Crystal record: Sr2NiSi3 (Pmm2)

The starting structure is a calculated one from the Alexandria database (agm003411910).

We optimised the atoms and lattice with plane-wave r2SCAN in our DFT code, keeping the symmetry. For comparison we relaxed it with the hybrid HSE06 (our DFT code).

Computing times, on virtual CPUs of a shared AMD EPYC server
Method | k-points | One run
r2SCAN (our DFT code) | 10×9×6 | 1.9 min on 1 CPU
MS-PBEl (VASP) | 10×9×6 | not given
r2SCAN+rVV10 (our DFT code) | 10×9×6 | 77 s on 4 CPUs
HSE06 (our DFT code) | 8×7×5 | 86 s on 4 CPUs
PBEsol+DMFT (w2dynamics) | 10×8×6 | not given
One run is the wall time to compute the 6-atom cell from scratch, at fixed geometry with those k-points, plus any analysis of its bands, orbitals and charges, which differs between methods. DMFT's k-points and times are for primitive cells, which can have fewer atoms, and one run covers its bands and all the iterations of its loop.

The properties listed below are for a state with no moment on Ni. The plasma energy is the unscreened one, from the bands' slopes on the Fermi surface, which was sampled on a fine grid of its own, and not on the k-mesh. It is not the plasmon's energy, which is shifted by transitions between bands. Among metals that have been measured, Drude fits to optical data mostly come within 10% of such values for simple and noble metals. They are up to about 40% lower for transition metals and their compounds, and lower still for strongly correlated ones. The mean over directions is a root mean square. The resistivity is only the part that phonons cause in a perfect, ordered crystal, by the Boltzmann equation with harmonic phonons and no thermal expansion. In tests, half of 74 compounds measured 1.1 to 2 times r2SCAN's value, or 1.2 to 2.1 times PBEsol's, in part from their defects. A quarter measured more, carbides often several times as much, and a few about a third less than was computed. The mean over directions is the inverse of the mean conductivity, and is near a polycrystal's value. HSE06 tends to make a metal's bands too wide and its moments too large, so a GGA is often nearer to measurement.

{"space_group": "Pmm2 (No. 25)", "abc_angstrom": [3.947, 4.717, 7.143], "angles": [90, 90, 90], "sites": [["Si", "1b", 0, 0.5, 0.6469], ["Si", "1d", 0.5, 0.5, 0.1756], ["Si", "1d", 0.5, 0.5, 0.8387], ["Ni", "1b", 0, 0.5, 0.3291], ["Sr", "1a", 0, 0, 0.0012], ["Sr", "1c", 0.5, 0, 0.4916]]}

At 0 K, r2SCAN finds no imaginary vibration in a supercell of 108 atoms.

Method | Formation energy (eV/atom) | Volume per atom (Å³) | Resistivity from phonons at 300 K (mean over directions), in μΩ cm | Drude plasma energy (mean over directions), in eV
r2SCAN | −0.545 | 22.17 | 29.5 | 3.38
HSE06 | −0.495 | 22.08 | n/a | n/a

It has no band gap in r2SCAN, and the states at the Fermi level are mainly Si p and Ni d. It has none in HSE06 either. Dynamical mean-field theory (PBEsol+DMFT in w2dynamics; U = 8.5 eV and J = 0.93 eV on Ni d) describes the paramagnet at 600 K. Such results depend on U and J. The paramagnet is a Fermi liquid. It has a mass enhancement of 1.1 and no large unscreened d moment.

A sample of this composition has been made, with a cell that fits P6/mmm (quoted by Nentwich et al., 2020).